SnCO4 (P321)

SnCO4 was modelled from SnSiO4 (P321; itself made from SiO2 by substitution) by replacing Si by C.

The geometry is from r2SCAN (VASP, 520 eV cutoff) under symmetry constraints. Single-point runs followed with the hybrid HSE06@PBE (GPAW). Values from PBEsol (VASP) follow a separate relaxation.

Computing times, on virtual CPUs of a shared Intel Xeon server
Method | k-points | One run
r2SCAN (VASP) | 5×5×3 | not given
r2SCAN (GPAW) | 5×5×3 | 7.3 min on 8 CPUs
PBEsol (VASP) | 5×5×3 | not given
HSE06@PBE (GPAW) | 3×3×2 | 1.7 min on 4 CPUs
One run is the wall time to compute the 12-atom cell from scratch, at fixed geometry with those k-points, plus any analysis of its bands, orbitals and charges, which differs between methods.

A machine-learned potential finds that this structure, once disturbed, distorts and gains at least 501 meV per atom. The formation energy's elemental references include diamond-cubic C.

data_SnCO4
_symmetry_space_group_name_H-M 'P321'
_symmetry_Int_Tables_number 150
_cell_length_a 4.648
_cell_length_b 4.648
_cell_length_c 9.314
_cell_angle_alpha 90
_cell_angle_beta 90
_cell_angle_gamma 120
loop_
_atom_site_label
_atom_site_fract_x
_atom_site_fract_y
_atom_site_fract_z
O1 0 0.3999 0
O2 0 0.7035 0.5
O3 0.3333 0.6667 0.1901
C1 0.3333 0.6667 0.0474
Sn1 0.3333 0.6667 0.3951

Sn has 4 O at 1.91 Å; C has 4 O at 1.33 to 1.49 Å.

Property | r2SCAN | HSE06@PBE | PBEsol
Band gap (eV) | 1.49 | 2.66 | 0.91
Formation energy (eV/atom) | −0.797 | n/a | −0.810
Volume per atom (Å³) | 14.52 | n/a | 14.51
Harmonic-mean electron mass (m_e) | 0.380 | n/a | 0.283
Harmonic-mean hole mass (m_e) | 0.69 | n/a | 0.52
Highest TO phonon at Γ (cm⁻¹) | n/a | n/a | 1294

In r2SCAN the gap is direct; the valence edge is mainly O p; the conduction edge is mainly Sn s and O s. TASK in the program GPAW has no result, as it didn't converge within the allowed steps.

At 0 K, PBEsol finds it unstable, with imaginary vibration at the zone centre (down to 418i cm⁻¹).